Relaxed structures: ZrSi2

In ZrSi2, a fraction x of the Si atoms was replaced by Ge. Every composition used one cell of 12 atoms with 8 of these sites, and the atoms and the lattice relaxed.

ZrSi2 (P21/m), relaxed in BEEF-vdW (VASP):
{"group": "P2_1/m", "cell": {"a": 3.7, "b": 3.676, "c": 7.61, "beta": 104.06}, "sites": [["Si", "2e", 0.251, 0.75, 0.5004], ["Si", "2e", 0.447, 0.25, 0.8943], ["Zr", "2e", 0.1055, 0.25, 0.2104]]}

ZrSi2 (P21/m), relaxed in HISS+SOC (our DFT code):
{"group": "P2_1/m", "cell": {"a": 3.672, "b": 3.644, "c": 7.594, "beta": 103.99}, "sites": [["Si", "2e", 0.2493, 0.25, 0.5007], ["Si", "2e", 0.4478, 0.75, 0.8954], ["Zr", "2e", 0.1055, 0.75, 0.2117]]}

Zr4Si7Ge (Cm), relaxed in PBEsol (our DFT code):
{"group": "Cm", "cell": {"a": 7.375, "b": 7.342, "c": 7.535, "beta": 104.18}, "sites": [["Ge", "2a", 0.3468, 0, 0.887], ["Si", "2a", 0, 0, 0.4991], ["Si", "2a", 0.0003, 0.5, 0.4994], ["Si", "2a", 0.3484, 0.5, 0.8932], ["Si", "4b", 0.2495, 0.2501, 0.4994], ["Si", "4b", 0.403, 0.252, 0.1124], ["Zr", "2a", 0.1773, 0.5, 0.2106], ["Zr", "2a", 0.1776, 0, 0.2102], ["Zr", "4b", 0.0723, 0.25, 0.7885]]}

Zr4Si7Ge (Cm), relaxed in r2SCAN+SOC (our DFT code):
{"group": "Cm", "cell": {"a": 7.406, "b": 7.352, "c": 7.696, "beta": 103.92}, "sites": [["Ge", "2a", 0.3481, 0, 0.8919], ["Si", "2a", 0.0001, 0.5, 0.4988], ["Si", "2a", 0.3496, 0.5, 0.898], ["Si", "2a", 0.5, 0.5, 0.4985], ["Si", "4b", 0.2497, 0.25, 0.5], ["Si", "4b", 0.4018, 0.2521, 0.1077], ["Zr", "2a", 0.1781, 0.5, 0.2137], ["Zr", "2a", 0.1783, 0, 0.2132], ["Zr", "4b", 0.0715, 0.25, 0.7852]]}

Zr4Si3Ge5 (Cm), relaxed in PBEsol (our DFT code):
{"group": "Cm", "cell": {"a": 7.494, "b": 7.435, "c": 7.641, "beta": 104.2}, "sites": [["Ge", "2a", 0.1551, 0, 0.1207], ["Ge", "4b", 0.0963, 0.2517, 0.8847], ["Ge", "4b", 0.25, 0.2502, 0.4992], ["Si", "2a", 0.1532, 0.5, 0.1135], ["Si", "2a", 0.4996, 0.5, 0.4996], ["Si", "2a", 0.4999, 0, 0.4998], ["Zr", "2a", 0.3219, 0, 0.7879], ["Zr", "2a", 0.3223, 0.5, 0.7876], ["Zr", "4b", 0.4277, 0.25, 0.2115]]}

Zr4Si3Ge5 (Cm), relaxed in BEEF-vdW (VASP):
{"group": "Cm", "cell": {"a": 7.591, "b": 7.515, "c": 7.749, "beta": 104.14}, "sites": [["Ge", "2a", 0.155, 0, 0.1206], ["Ge", "4b", 0.0964, 0.252, 0.8848], ["Ge", "4b", 0.2496, 0.2502, 0.4991], ["Si", "2a", 0.0002, 0.5, 0.5003], ["Si", "2a", 0.1529, 0.5, 0.1123], ["Si", "2a", 0.4999, 0.5, 0.5], ["Zr", "2a", 0.3218, 0, 0.7872], ["Zr", "2a", 0.3224, 0.5, 0.7869], ["Zr", "4b", 0.4279, 0.25, 0.2125]]}

Zr4Si3Ge5 (Cm), relaxed in r2SCAN+SOC (our DFT code):
{"group": "Cm", "cell": {"a": 7.528, "b": 7.453, "c": 7.796, "beta": 103.96}, "sites": [["Ge", "2a", 0.1541, 0, 0.1163], ["Ge", "4b", 0.0973, 0.2519, 0.8891], ["Ge", "4b", 0.2497, 0.2501, 0.4989], ["Si", "2a", 0.0001, 0.5, 0.5003], ["Si", "2a", 0.1522, 0.5, 0.109], ["Si", "2a", 0.4999, 0.5, 0.5], ["Zr", "2a", 0.321, 0, 0.7847], ["Zr", "2a", 0.3215, 0.5, 0.7844], ["Zr", "4b", 0.4286, 0.25, 0.2146]]}

Zr4Si3Ge5 (Cm), relaxed in HISS+SOC (our DFT code):
{"group": "Cm", "cell": {"a": 7.493, "b": 7.405, "c": 7.731, "beta": 104.06}, "sites": [["Ge", "2a", 0.1542, 0, 0.1168], ["Ge", "4b", 0.0971, 0.2517, 0.8884], ["Ge", "4b", 0.2501, 0.2502, 0.4988], ["Si", "2a", 0.1525, 0.5, 0.1102], ["Si", "2a", 0.4997, 0.5, 0.5], ["Si", "2a", 0.4999, 0, 0.5002], ["Zr", "2a", 0.3211, 0, 0.7852], ["Zr", "2a", 0.3213, 0.5, 0.785], ["Zr", "4b", 0.4285, 0.25, 0.214]]}

Zr4Si3Ge5 (Cm), relaxed in HSE06 (our DFT code):
{"group": "Cm", "cell": {"a": 7.52, "b": 7.439, "c": 7.733, "beta": 104.07}, "sites": [["Ge", "2a", 0.1546, 0, 0.1185], ["Ge", "4b", 0.0968, 0.2518, 0.8869], ["Ge", "4b", 0.2499, 0.2502, 0.4989], ["Si", "2a", 0.1528, 0.5, 0.1115], ["Si", "2a", 0.4997, 0.5, 0.5], ["Si", "2a", 0.5, 0, 0.5002], ["Zr", "2a", 0.3213, 0, 0.7856], ["Zr", "2a", 0.3217, 0.5, 0.7854], ["Zr", "4b", 0.4283, 0.25, 0.2136]]}

ZrGe2 (P21/m), relaxed in BEEF-vdW (VASP):
{"group": "P2_1/m", "cell": {"a": 3.86, "b": 3.818, "c": 7.804, "beta": 104.3}, "sites": [["Ge", "2e", 0.2501, 0.25, 0.5006], ["Ge", "2e", 0.4404, 0.75, 0.8809], ["Zr", "2e", 0.1042, 0.75, 0.2087]]}

ZrGe2 (P21/m), relaxed in HISS+SOC (our DFT code):
{"group": "P2_1/m", "cell": {"a": 3.797, "b": 3.742, "c": 7.786, "beta": 104.11}, "sites": [["Ge", "2e", 0.2505, 0.25, 0.5007], ["Ge", "2e", 0.4424, 0.75, 0.8849], ["Zr", "2e", 0.1065, 0.75, 0.2131]]}
